Relaxed structures: RbKCd2As2

Films of RbKCd2As2 with (11-20) faces were cut to different thicknesses. Each has the bulk's composition, and bare surfaces. The in-plane lattice was held at the bulk's, and all atoms relaxed.

The (11-20) surface of RbKCd2As2 (P-3m1), 4.5 Å film, relaxed in HSE06:
12
Lattice="10.5471 0 0 0 7.8862 0 0 0 15.2568" pbc="T T F"
K 5.274 3.943 4.468
As 2.79 2.835 6.191
As 7.758 5.052 6.191
Rb 0 0 6.866
Cd 3.456 0.873 7.621
Cd 7.091 3.07 7.636
Cd 3.456 4.816 7.636
Cd 7.091 7.013 7.621
Rb 0 3.943 8.391
As 7.758 1.109 9.066
As 2.79 6.778 9.066
K 5.274 0 10.789

The (11-20) surface of RbKCd2As2 (P-3m1), 4.5 Å film, relaxed in PBEsol:
12
Lattice="10.3244 0 0 0 7.8178 0 0 0 15.2568" pbc="T T F"
K 5.162 3.909 4.278
As 2.99 2.823 6.297
As 7.334 4.994 6.297
Rb 0 0 7.211
Cd 6.416 2.969 7.557
Cd 3.908 4.848 7.557
Cd 3.908 0.939 7.7
Cd 6.416 6.878 7.7
Rb 0 3.909 8.046
As 7.334 1.085 8.96
As 2.99 6.732 8.96
K 5.162 0 10.979

The (11-20) surface of RbKCd2As2 (P-3m1), 4.5 Å film, relaxed in r2SCAN:
12
Lattice="10.3876 0 0 0 7.8768 0 0 0 15.2568" pbc="T T F"
K 5.194 3.938 4.383
As 2.864 2.698 6.225
As 7.524 5.178 6.225
Rb 0 0 6.982
Cd 3.613 0.729 7.603
Cd 6.775 7.148 7.603
Cd 6.775 3.21 7.654
Cd 3.613 4.667 7.654
Rb 0 3.938 8.275
As 7.524 1.24 9.032
As 2.864 6.637 9.032
K 5.194 0 10.874

The (11-20) surface of RbKCd2As2 (P-3m1), 6.8 Å film, relaxed in HSE06:
18
Lattice="10.5471 0 0 0 7.8862 0 0 0 17.5136" pbc="T T F"
As 2.728 1.667 6.272
Rb 0 3.943 6.274
As 7.819 6.219 6.272
K 5.274 3.943 6.461
Cd 7.822 0.733 6.961
Cd 2.725 7.154 6.961
Rb 0 0 8.757
K 5.274 0 8.757
Cd 2.701 2.42 8.757
As 7.855 2.624 8.757
As 2.692 5.262 8.757
Cd 7.846 5.466 8.757
Cd 7.822 0.733 10.553
Cd 2.725 7.154 10.553
K 5.274 3.943 11.053
As 2.728 1.667 11.241
Rb 0 3.943 11.24
As 7.819 6.219 11.241

The (11-20) surface of RbKCd2As2 (P-3m1), 6.8 Å film, relaxed in PBEsol:
18
Lattice="10.3244 0 0 0 7.8178 0 0 0 17.5136" pbc="T T F"
As 2.677 1.618 6.286
Rb 0 3.909 6.35
As 7.648 6.2 6.286
K 5.162 3.909 6.513
Cd 7.657 0.768 6.987
Cd 2.668 7.05 6.987
Rb 0 0 8.757
K 5.162 0 8.757
Cd 2.649 2.354 8.757
As 7.711 2.669 8.757
As 2.613 5.149 8.757
Cd 7.676 5.464 8.757
Cd 7.657 0.768 10.527
Cd 2.668 7.05 10.527
K 5.162 3.909 11.001
As 2.677 1.618 11.228
Rb 0 3.909 11.164
As 7.648 6.2 11.228

The (11-20) surface of RbKCd2As2 (P-3m1), 6.8 Å film, relaxed in r2SCAN:
18
Lattice="10.3876 0 0 0 7.8768 0 0 0 17.5136" pbc="T T F"
As 2.697 1.615 6.279
Rb 0 3.938 6.283
As 7.691 6.262 6.279
K 5.194 3.938 6.467
Cd 7.698 0.781 6.967
Cd 2.689 7.096 6.967
Rb 0 0 8.757
K 5.194 0 8.757
Cd 2.666 2.382 8.757
As 7.74 2.677 8.757
As 2.647 5.2 8.757
Cd 7.722 5.494 8.757
Cd 7.698 0.781 10.546
Cd 2.689 7.096 10.546
K 5.194 3.938 11.046
As 2.697 1.615 11.234
Rb 0 3.938 11.231
As 7.691 6.262 11.234

The (11-20) surface of RbKCd2As2 (P-3m1), 9.0 Å film, relaxed in HSE06:
24
Lattice="10.5471 0 0 0 7.8862 0 0 0 19.7704" pbc="T T F"
Rb 0 3.943 6.143
As 2.727 1.67 6.24
As 7.821 6.216 6.24
K 5.274 3.943 6.316
Cd 7.769 0.684 7.023
Cd 2.778 7.202 7.023
Cd 2.707 2.57 8.648
Cd 7.84 5.317 8.648
As 7.842 2.58 8.732
As 2.705 5.306 8.732
Rb 0 0 8.978
K 5.274 0 9.13
K 5.274 3.943 10.641
Rb 0 3.943 10.793
As 2.705 1.363 11.038
As 7.842 6.523 11.038
Cd 7.84 1.374 11.122
Cd 2.707 6.513 11.122
Cd 2.778 3.259 12.747
Cd 7.769 4.627 12.747
K 5.274 0 13.454
As 7.821 2.273 13.53
As 2.727 5.613 13.53
Rb 0 0 13.627

The (11-20) surface of RbKCd2As2 (P-3m1), 9.0 Å film, relaxed in PBEsol:
24
Lattice="10.3244 0 0 0 7.8178 0 0 0 19.7704" pbc="T T F"
As 2.682 1.634 6.278
Rb 0 3.909 6.256
As 7.642 6.184 6.278
K 5.162 3.909 6.398
Cd 7.596 0.71 7.049
Cd 2.728 7.108 7.049
Cd 2.651 2.501 8.679
As 7.695 2.607 8.731
As 2.629 5.211 8.731
Cd 7.673 5.317 8.679
Rb 0 0 8.974
K 5.162 0 9.134
K 5.162 3.909 10.636
Rb 0 3.909 10.797
As 2.629 1.302 11.04
As 7.695 6.515 11.04
Cd 7.673 1.408 11.091
Cd 2.651 6.41 11.091
Cd 2.728 3.199 12.722
Cd 7.596 4.619 12.722
K 5.162 0 13.372
Rb 0 0 13.515
As 7.642 2.275 13.492
As 2.682 5.543 13.492

The (11-20) surface of RbKCd2As2 (P-3m1), 9.0 Å film, relaxed in r2SCAN:
24
Lattice="10.3876 0 0 0 7.8768 0 0 0 19.7704" pbc="T T F"
Rb 0 3.938 6.177
As 2.7 1.625 6.264
K 5.194 3.938 6.346
As 7.688 6.251 6.264
Cd 7.641 0.731 7.018
Cd 2.746 7.145 7.018
Cd 2.671 2.53 8.666
As 7.726 2.622 8.723
As 2.662 5.255 8.723
Cd 7.716 5.347 8.666
Rb 0 0 8.95
K 5.194 0 9.103
K 5.194 3.938 10.668
Rb 0 3.938 10.82
As 2.662 1.317 11.047
As 7.726 6.56 11.047
Cd 7.716 1.408 11.104
Cd 2.671 6.468 11.104
Cd 2.746 3.207 12.752
Cd 7.641 4.67 12.752
K 5.194 0 13.425
As 7.688 2.313 13.506
As 2.7 5.564 13.506
Rb 0 0 13.593

The (11-20) surface of RbKCd2As2 (P-3m1), 11.3 Å film, relaxed in HSE06:
30
Lattice="10.5471 0 0 0 7.8862 0 0 0 22.0272" pbc="T T F"
As 2.736 1.629 6.227
Rb 0 3.943 6.178
As 7.811 6.257 6.227
K 5.274 3.943 6.36
Cd 7.765 0.732 7.001
Cd 2.783 7.154 7.001
Cd 2.725 2.545 8.635
Cd 7.822 5.341 8.635
As 7.837 2.626 8.733
As 2.71 5.26 8.733
Rb 0 0 8.833
K 5.274 0 9.003
Cd 7.853 1.272 11.014
As 2.704 1.385 11.014
Rb 0 3.943 11.014
K 5.274 3.943 11.014
As 7.843 6.501 11.014
Cd 2.694 6.614 11.014
K 5.274 0 13.024
Rb 0 0 13.194
As 7.837 2.626 13.295
As 2.71 5.26 13.295
Cd 2.725 2.545 13.392
Cd 7.822 5.341 13.392
Cd 7.765 0.732 15.026
Cd 2.783 7.154 15.026
K 5.274 3.943 15.667
As 2.736 1.629 15.8
Rb 0 3.943 15.849
As 7.811 6.257 15.8

The (11-20) surface of RbKCd2As2 (P-3m1), 11.3 Å film, relaxed in PBEsol:
30
Lattice="10.3244 0 0 0 7.8178 0 0 0 22.0272" pbc="T T F"
As 2.69 1.595 6.259
Rb 0 3.909 6.288
As 7.634 6.223 6.259
K 5.162 3.909 6.44
Cd 7.594 0.749 7.045
Cd 2.731 7.069 7.045
Cd 2.671 2.492 8.655
Cd 7.654 5.325 8.655
As 7.685 2.639 8.758
As 2.64 5.179 8.758
Rb 0 0 8.863
K 5.162 0 9.033
Cd 7.691 1.28 11.014
As 2.637 1.355 11.014
Rb 0 3.909 11.014
K 5.162 3.909 11.014
Cd 2.634 6.538 11.014
As 7.688 6.463 11.014
K 5.162 0 12.995
Rb 0 0 13.164
As 7.685 2.639 13.269
As 2.64 5.179 13.269
Cd 2.671 2.492 13.372
Cd 7.654 5.325 13.372
Cd 7.594 0.749 14.982
Cd 2.731 7.069 14.982
K 5.162 3.909 15.587
Rb 0 3.909 15.739
As 2.69 1.595 15.769
As 7.634 6.223 15.769

The (11-20) surface of RbKCd2As2 (P-3m1), 11.3 Å film, relaxed in r2SCAN:
30
Lattice="10.3876 0 0 0 7.8768 0 0 0 22.0272" pbc="T T F"
As 2.709 1.592 6.238
Rb 0 3.938 6.197
As 7.679 6.285 6.238
K 5.194 3.938 6.376
Cd 7.636 0.765 7.007
Cd 2.751 7.112 7.007
Cd 2.689 2.517 8.638
Cd 7.698 5.36 8.638
As 7.715 2.654 8.739
As 2.673 5.223 8.739
Rb 0 0 8.827
K 5.194 0 9
Cd 7.732 1.288 11.014
As 2.663 1.364 11.014
Rb 0 3.938 11.014
K 5.194 3.938 11.014
As 7.725 6.513 11.014
Cd 2.656 6.588 11.014
K 5.194 0 13.027
Rb 0 0 13.2
As 7.715 2.654 13.289
As 2.673 5.223 13.289
Cd 2.689 2.517 13.389
Cd 7.698 5.36 13.389
Cd 7.636 0.765 15.02
Cd 2.751 7.112 15.02
K 5.194 3.938 15.651
As 2.709 1.592 15.789
Rb 0 3.938 15.83
As 7.679 6.285 15.789
